Cu2STe (Cm)

Cu2STe was derived from Mn2STe (R3m; itself made from CdTe by substitution) by replacing Mn by Cu.

Method
Structure relaxed by PBEsol in the program VASP.

Computing times, on virtual CPUs of a shared server
Method | k-points | One run
PBEsol (VASP) | 9×6×6 | not given
r2SCAN (GPAW) | 9×6×6 | 6.2 min on 8 CPUs
HSE06 (VASP) | 5×3×3 | not given
One run is the wall time to compute the 8-atom cell from scratch, at fixed geometry with those k-points, plus any analysis of its bands, orbitals and charges, which differs between methods.

The density of states is a broadened average over interpolated bands, and can be 20% or more from the value at the Fermi level itself. The formation energy's elemental references include the S8 molecule.

Structure
The crystal is monoclinic, Cm (No. 8), with a = 6.449 Å, b = 3.802 Å, c = 6.874 Å, β = 107.4°. Its sites are S 2a (0.873, 0, 0.618); Cu 2a (0.984, 0, 0.950), 2a (0.510, 0, 0.537); Te 2a (0.383, 0, 0.144).

Properties
Method | Formation energy (eV/atom) | Volume per atom (Å³) | Density of states within 0.4 eV of E_F (states/eV per atom)
PBEsol | −0.100 | 20.11 | 0.72

It has no band gap in PBEsol, and the states at the Fermi level are mainly Cu d and Te p. Local-orbital optB88-vdW in the program SIESTA disagrees on the volume per atom, giving 21.52 Å³.

Stability
The machine-learned potential MACE-MPA-0 relaxes the crystal into a higher symmetry, or very nearly so.